Trigonal Na2BaMgN2O8 from first principles

Na2BaMgN2O8 was modelled from Na2BaMgP2O8 (P-3) by replacing P by N.

PBE: plane-wave DFT (VASP), gave the structure
HSE06: hybrid DFT (VASP), at the PBE geometry
MACE-MPA-0+D3(BJ): machine-learned potential, relaxed for itself
r2SCAN+rVV10: meta-GGA DFT (VASP), at the PBE geometry

Computing times, on virtual CPUs of a shared server
Method | k-points | One run
PBE (VASP) | 5×5×4 | 2.2 min on 1 CPU
r2SCAN+rVV10 (VASP) | 5×5×4 | 7.4 min on 1 CPU
HSE06 (VASP) | 3×3×2 | 4.3 min on 4 CPUs
MACE-MPA-0+D3(BJ) | n/a | under 1 s on 1 CPU
One run is the wall time to compute the 14-atom cell from scratch, at fixed geometry with those k-points, plus any analysis of its bands, orbitals and charges, which differs between methods.

data_Na2BaMgN2O8
_symmetry_space_group_name_H-M 'P-3'
_symmetry_Int_Tables_number 147
_cell_length_a 5.07
_cell_length_b 5.07
_cell_length_c 7.397
_cell_angle_alpha 90
_cell_angle_beta 90
_cell_angle_gamma 120
loop_
_atom_site_label
_atom_site_fract_x
_atom_site_fract_y
_atom_site_fract_z
O1 0.1342 0.3695 0.176
O2 0.3333 0.6667 0.4222
Na1 0.6667 0.3333 0.142
Mg1 0 0 0
N1 0.3333 0.6667 0.2423
Ba1 0 0 0.5

Na has 3 O at 2.30 Å; Mg has 6 O at 2.10 Å; N has 4 O at 1.33 to 1.42 Å.

Property | Method and value
Band gap (eV) | PBE gives 4.39, HSE06 gives 6.43, r2SCAN+rVV10 gives 4.98
Formation energy (eV/atom) | PBE gives −1.237, MACE-MPA-0+D3(BJ) gives −1.420
Volume per atom (Å³) | PBE gives 11.76, MACE-MPA-0+D3(BJ) gives 11.79
Mean static permittivity | PBE gives 12.2
Bulk modulus (GPa) | PBE gives 69, MACE-MPA-0+D3(BJ) gives 66
Harmonic-mean electron mass (m_e) | PBE gives 0.701, r2SCAN+rVV10 gives 0.685

In PBE the gap is indirect; the valence edge is mainly O p; the conduction edge is mainly O s, O p and N s.

At 0 K, PBE finds no imaginary vibration at the zone centre.